Crystal record: Y6In2GaP3 (C2/m)

Y6In2GaP3 was modelled from Y2InP (R-3m) by replacing 33.3% of the In by Ga in an ordered pattern.

We optimised the atoms and lattice with plane-wave PBEsol, keeping the symmetry. For comparison we relaxed it with the hybrid HSE06, the machine-learned potential PET-OMat-S and r2SCAN.

Computing times, on virtual CPUs of a shared AMD EPYC server
Method | k-points | One run
PBEsol | 6×6×4 | 74 s on 1 CPU
r2SCAN | 6×6×4 | 60 s on 1 CPU
HSE06 | 6×6×4 | 63 s on 8 CPUs
PET-OMat-S | n/a | under 1 s on 1 CPU
One run is the wall time to compute the 12-atom cell from scratch, at fixed geometry with those k-points, plus any analysis of its bands, orbitals and charges, which differs between methods.

The formation energy's elemental references include orthorhombic P. HSE06 tends to make a metal's bands too wide and its moments too large, so a GGA is often nearer to measurement. The density of states is a broadened average over interpolated bands, and can be 20% or more from the value at the Fermi level itself.

Monoclinic, C2/m (No. 12), with a = 6.700 Å, b = 11.583 Å, c = 7.935 Å, β = 106.3°
P 4h (0, 0.1684, 1/2), 2d (0, 1/2, 1/2)
Y 4i (0.230, 0, 0.708), 8j (0.261, 0.1640, 0.291)
Ga 2a (0, 0, 0)
In 4g (0, 0.3342, 0)

Formation energy (eV/atom): PBEsol gives −1.052, HSE06 gives −1.169, PET-OMat-S gives −1.034, r2SCAN gives −1.180
Volume per atom (Å³): PBEsol gives 24.63, HSE06 gives 25.69, PET-OMat-S gives 25.71, r2SCAN gives 25.69
Bulk modulus (GPa): PBEsol gives 67, HSE06 gives 65, PET-OMat-S gives 59, r2SCAN gives 66
Density of states within 0.4 eV of E_F (states/eV per atom): PBEsol gives 0.49, HSE06 gives 0.38, r2SCAN gives 0.44
Shear modulus (GPa): PBEsol gives 35, HSE06 gives 38, PET-OMat-S gives 34, r2SCAN gives 38
Debye temperature from elasticity (K): PBEsol gives 296, HSE06 gives 311, PET-OMat-S gives 294, r2SCAN gives 308

It has no band gap in PBEsol. It has none in HSE06 either.

At 0 K, PBEsol finds no imaginary vibration at the zone centre. Its PBEsol energy of mixing from Y2InP and Y2GaP in the R-3m structure is +10 meV/atom.